Hexagonal MoReP2Br2 from first principles

The starting structure is that of MoS2 (P6_3/mmc), with S replaced by equal parts of P and Br and half of the Mo replaced by Re in one ordered arrangement.

PBE+D3(BJ): plane-wave DFT (VASP), gave the structure

Computing times, on virtual CPUs of a shared server
Method | k-points | One run
PBE+D3(BJ) (VASP) | 13×13×3 | not given
r2SCAN (Quantum ESPRESSO) | 13×13×3 | 7.7 min on 4 CPUs
One run is the wall time to compute the 6-atom cell from scratch, at fixed geometry with those k-points, plus any analysis of its bands, orbitals and charges, which differs between methods.

A machine-learned potential finds that this structure, once disturbed, distorts and gains at least 34 meV per atom. The density of states is a broadened average over interpolated bands, and can be 20% or more from the value at the Fermi level itself. The formation energy's elemental references include the Br2 molecule and orthorhombic P.

Property | PBE+D3(BJ)
Formation energy (eV/atom) | −0.083
Volume per atom (Å³) | 17.90
Density of states at E_F (states/eV per atom) | 0.62

It has no band gap in PBE+D3(BJ), and the states at the Fermi level are mainly Mo d.

{"space_group": "P-6m2 (No. 187)", "abc_angstrom": [3.204, 3.204, 12.084], "angles": [90, 90, 120], "sites": [["P", "2h", 0.3333, 0.6667, 0.1272], ["Br", "2i", 0.6667, 0.3333, 0.3457], ["Mo", "1d", 0.3333, 0.6667, 0.5], ["Re", "1e", 0.6667, 0.3333, 0]]}